Relaxed structures: HfZrGe2O8

One point defect at a time was put into HfZrGe2O8: Ge vacancy (site 2 of 2); Zr-on-Ge antisite (site 2 of 2). The perfect cell has 36 atoms. Its lattice was held, and the atoms relaxed.

A neutral Ge vacancy (site 2 of 2) in HfZrGe2O8 (I-4m2), 36-atom cell, spin-polarized, relaxed in PBEsol (VASP):
{"group": "I-4m2", "cell": {"a": 6.678, "c": 18.759}, "sites": [["Ge", "2c", 0, 0.5, 0.25], ["Ge", "4e", 0, 0, 0.1666], ["Ge", "4f", 0, 0.5, 0.5833], ["Hf", "2a", 0, 0, 0], ["Hf", "4e", 0, 0, 0.335], ["O", "8i", 0, 0.1814, 0.4281], ["O", "8i", 0, 0.1862, 0.1006], ["O", "8i", 0, 0.1867, 0.7683], ["O", "8i", 0, 0.3118, 0.9817], ["O", "8i", 0, 0.312, 0.3156], ["O", "8i", 0, 0.313, 0.6487], ["Zr", "2d", 0, 0.5, 0.75], ["Zr", "4f", 0, 0.5, 0.0806]]}

A neutral Zr-on-Ge antisite (site 2 of 2) in HfZrGe2O8 (I-4m2), 36-atom cell, relaxed in PBEsol (VASP):
{"group": "I-4m2", "cell": {"a": 6.678, "c": 18.759}, "sites": [["Ge", "2c", 0, 0.5, 0.25], ["Ge", "4e", 0, 0, 0.1666], ["Ge", "4f", 0, 0.5, 0.5832], ["Hf", "2a", 0, 0, 0], ["Hf", "4e", 0, 0, 0.331], ["O", "8i", 0, 0.1858, 0.1015], ["O", "8i", 0, 0.187, 0.7682], ["O", "8i", 0, 0.1966, 0.4268], ["O", "8i", 0, 0.3103, 0.3122], ["O", "8i", 0, 0.3113, 0.6482], ["O", "8i", 0, 0.3114, 0.9816], ["Zr", "2b", 0, 0, 0.5], ["Zr", "2d", 0, 0.5, 0.75], ["Zr", "4f", 0, 0.5, 0.0885]]}
